Ge6AsNO8F6 (R3)

This crystal was modelled from Ge3PO4F3 (R3) by replacing P by N, then replacing 50% of the N by As in an ordered pattern.

VASP relaxed the cell in r2SCAN+rVV10, with PBE PAW potentials (N, O, F, Ge_d, As), a 520 eV cutoff, Gaussian smearing of 0.02 eV. That geometry also served for the hybrid HSE06 (VASP). A copy was also relaxed with rev-vdW-DF2 (VASP).

Computing times, on virtual CPUs of a shared AMD EPYC server
Method | k-points | One run
r2SCAN+rVV10 (VASP) | 3×3×3 | not given
rev-vdW-DF2 (VASP) | 3×3×3 | not given
SCAN (GPAW) | 3×3×3 | 35 min on 8 CPUs
HSE06 (VASP) | 2×2×2 | not given
HSEsol (VASP) | 2×2×2 | not given
One run is the wall time to compute the 22-atom cell from scratch, at fixed geometry with those k-points, plus any analysis of its bands, orbitals and charges, which differs between methods.

Optical values are for the mean permittivity over polarisations, from direct transitions, broadened by 0.1 eV or more, and lack excitons, local fields and phonons. They have a k-mesh of their own (6×6×6), which can leave them a few per cent off. For HSE06 they come from the transitions of r2SCAN+rVV10, all moved by the difference between the direct gaps, which can jump by a few tenths of an eV where that gap changes its k-point or its bands. The onset of absorption is not the band gap. In tests on known crystals, it was typically 23% too low in PBEsol and 8% too low in r2SCAN, but 9% too high with the hybrid HSE06.

data_Ge6AsNO8F6
_symmetry_space_group_name_H-M 'R3'
_symmetry_Int_Tables_number 146
_cell_length_a 11.305
_cell_length_b 11.305
_cell_length_c 8.886
_cell_angle_alpha 90
_cell_angle_beta 90
_cell_angle_gamma 120
loop_
_atom_site_label
_atom_site_fract_x
_atom_site_fract_y
_atom_site_fract_z
O1 0 0 0.7429
O2 0 0 0.1572
O3 0.5784 0.1568 0.2829
O4 0.1267 0.0413 0.4622
F1 0.4161 0.2874 0.0307
F2 0.188 0.264 0.1748
As1 0 0 0.9523
N1 0 0 0.4612
Ge1 0.544 0.1138 0.0387
Ge2 0.2268 0.1255 0.1707

Band gap (eV): r2SCAN+rVV10 gives 2.70, HSE06 gives 3.53, rev-vdW-DF2 gives 2.56
Formation energy (eV/atom): r2SCAN+rVV10 gives −1.468, rev-vdW-DF2 gives −1.479
Volume per atom (Å³): r2SCAN+rVV10 gives 14.90, rev-vdW-DF2 gives 15.95
Onset of strong absorption (10 per μm), in eV: r2SCAN+rVV10 gives 2.83, HSE06 gives 3.64, rev-vdW-DF2 gives 2.70

In r2SCAN+rVV10 the gap is indirect; the valence edge is mainly Ge s and O p; the conduction edge is mainly O p and N p.